Orthorhombic Y6PdCu5 from first principles

The starting structure is a calculated one from the Alexandria database (agm006077642).

r2SCAN: meta-GGA DFT (our DFT code), gave the structure
HSE06: hybrid DFT (our DFT code), at the r2SCAN geometry
PBEsol: plane-wave DFT (our DFT code), relaxed for itself
PET-OMAD-S: machine-learned potential, relaxed for itself

Computing times, on virtual CPUs of a shared AMD EPYC server
Method | k-points | One run
r2SCAN (our DFT code) | 7×7×5 | 1.8 min on 1 CPU
r2SCAN (VASP) | 7×7×5 | not given
PBEsol (our DFT code) | 7×7×5 | 71 s on 1 CPU
r2SCAN+SOC (our DFT code) | 7×7×5 | 81 s on 4 CPUs
HSE06 (our DFT code) | 7×7×5 | 50 s on 16 CPUs
HISS (our DFT code) | 7×7×5 | 45 s on 16 CPUs
PET-OMAD-S | n/a | under 1 s on 1 CPU
One run is the wall time to compute the 12-atom cell from scratch, at fixed geometry with those k-points, plus any analysis of its bands, orbitals and charges, which differs between methods.

HSE06 tends to make a metal's bands too wide and its moments too large, so a GGA is often nearer to measurement. The density of states is a broadened average over interpolated bands, and can be 20% or more from the value at the Fermi level itself.

The crystal is orthorhombic (Cmmm). Its primitive cell in extended XYZ format, in Å:
12
Lattice="2.4494 -7.3575 0 2.4494 7.3575 0 0 0 6.9587" pbc="T T T"
Cu 2.449 0 3.479
Cu 2.449 -4.865 0
Cu 2.449 4.865 0
Cu 2.449 -4.938 3.479
Cu 2.449 4.938 3.479
Y 0 0 1.744
Y 0 0 5.215
Y 2.449 -2.46 1.746
Y 2.449 2.46 5.213
Y 2.449 2.46 1.746
Y 2.449 -2.46 5.213
Pd 2.449 0 0

Property | r2SCAN | HSE06 | PBEsol | PET-OMAD-S
Formation energy (eV/atom) | −0.351 | n/a | −0.328 | −0.339
Volume per atom (Å³) | 20.90 | n/a | 20.23 | 20.18
Bulk modulus (GPa) | n/a | n/a | 81 | 76
Density of states within 0.4 eV of E_F (states/eV per atom) | 0.63 | 0.55 | 0.70 | n/a
Shear modulus (GPa) | n/a | n/a | 35 | 34
Debye temperature from elasticity (K) | n/a | n/a | 284 | 277
Highest phonon at Γ (cm⁻¹) | n/a | n/a | 175 | 172

It has no band gap in r2SCAN. It has none in HSE06 or HISS either.

At 0 K, PBEsol finds no imaginary vibration at the zone centre.